Relaxed structures: CdTe

The amount of Mn in CdTe was varied, by putting it in place of one Cd atom in cells of 24 and 12 atoms. In each cell the atoms and the lattice relaxed.

Mn substituting for Cd in CdTe (P3121), 8.33% Mn, spin-polarized, relaxed in PBEsol:
24
Lattice="9.0224 0 0 -4.5112 7.7726 -0.0004 0 -0.0005 10.2502" pbc="T T T"
Cd 1.12 1.931 0.024
Cd 5.605 1.924 0.009
Cd -1.126 5.831 0.023
Cd 3.411 5.835 0.01
Te 7.869 1.976 1.712
Te 1.149 5.803 1.712
Te 3.364 1.849 1.763
Te -3.366 5.928 1.763
Mn 2.26 0 3.417
Cd 6.774 0 3.417
Cd 4.517 3.886 3.367
Cd 0.006 3.887 3.467
Te 1.145 1.845 5.07
Te 5.661 1.969 5.121
Te 3.358 5.796 5.121
Te -1.147 5.923 5.07
Cd -1.1 1.937 6.823
Cd 3.385 1.941 6.81
Cd -3.391 5.841 6.809
Cd 1.093 5.848 6.824
Te 2.258 0 8.542
Te 6.771 0 8.542
Te 0.004 3.886 8.538
Te 4.515 3.886 8.545

Mn substituting for Cd in CdTe (P3121), 16.7% Mn, spin-polarized, relaxed in PBEsol:
12
Lattice="4.5079 0 0 -2.254 3.871 -0.0002 0 -0.001 20.4206" pbc="T T T"
Cd 1.125 1.933 0.097
Te -1.128 1.937 1.838
Mn 2.256 0 3.403
Te 1.126 1.934 4.969
Cd 3.379 1.938 6.709
Te 0.003 3.869 8.438
Cd 1.124 1.929 10.169
Te -1.128 1.938 11.885
Cd 2.262 -0.001 13.614
Te 1.126 1.932 15.342
Cd -1.13 1.941 17.058
Te 2.257 0 18.789
